Computed properties of V4WIn3 (P4/mmm)

V4WIn3 was derived from Ti4WIn3 (P4/mmm) by replacing Ti by V.

We optimised the atoms and lattice with plane-wave PBEsol in GPAW, keeping the symmetry. For comparison we relaxed it with the machine-learned potential MACE-MPA-0.

Computing times, on virtual CPUs of a shared Intel Xeon server
Method | k-points | One run
PBEsol (GPAW) | 11×11×3 | 3.2 min on 8 CPUs
r2SCAN (VASP) | 11×11×3 | not given
MACE-MPA-0 | n/a | under 1 s on 1 CPU
PBEsol+DMFT (w2dynamics) | 12×12×4 | not given
One run is the wall time to compute the 8-atom cell from scratch, at fixed geometry with those k-points, plus any analysis of its bands, orbitals and charges, which differs between methods. DMFT's k-points and times are for primitive cells, which can have fewer atoms, and one run covers its bands and all the iterations of its loop.

The density of states is a broadened average over interpolated bands, and can be 20% or more from the value at the Fermi level itself. The spins were started parallel, and another order may lie lower.

The crystal is tetragonal (P4/mmm). Its primitive cell in extended XYZ format, in Å:
8
Lattice="3.1316 0 0 0 3.1316 0 0 0 13.2167" pbc="T T T"
V 0 0 1.355
V 0 0 11.861
V 0 0 4.841
V 0 0 8.376
In 1.566 1.566 6.608
In 1.566 1.566 3.109
In 1.566 1.566 10.108
W 1.566 1.566 0

Property | PBEsol | MACE-MPA-0
Formation energy (eV/atom) | 0.172 | 0.179
Spin moment per atom (μB) | 0.11 | n/a
Volume per atom (Å³) | 16.20 | 17.37
Bulk modulus (GPa) | n/a | 113
Density of states at E_F (states/eV per atom) | 1.18 | n/a

It has no band gap in PBEsol, and the states at the Fermi level are mainly V d. Dynamical mean-field theory (PBEsol+DMFT in w2dynamics; U = 4.9 eV and J = 0.64 eV on V d) describes the paramagnet at 600 K. Such results depend on U and J. The paramagnet is a bad metal, in which d electrons of V scatter too strongly to form quasiparticles, so it has no mass enhancement. It has unscreened d moments of up to 2.1 μB.

At 0 K, MACE-MPA-0 finds it unstable, with imaginary vibration in a supercell of 32 atoms (down to 88i cm⁻¹). In PBEsol it is unstable against its elements.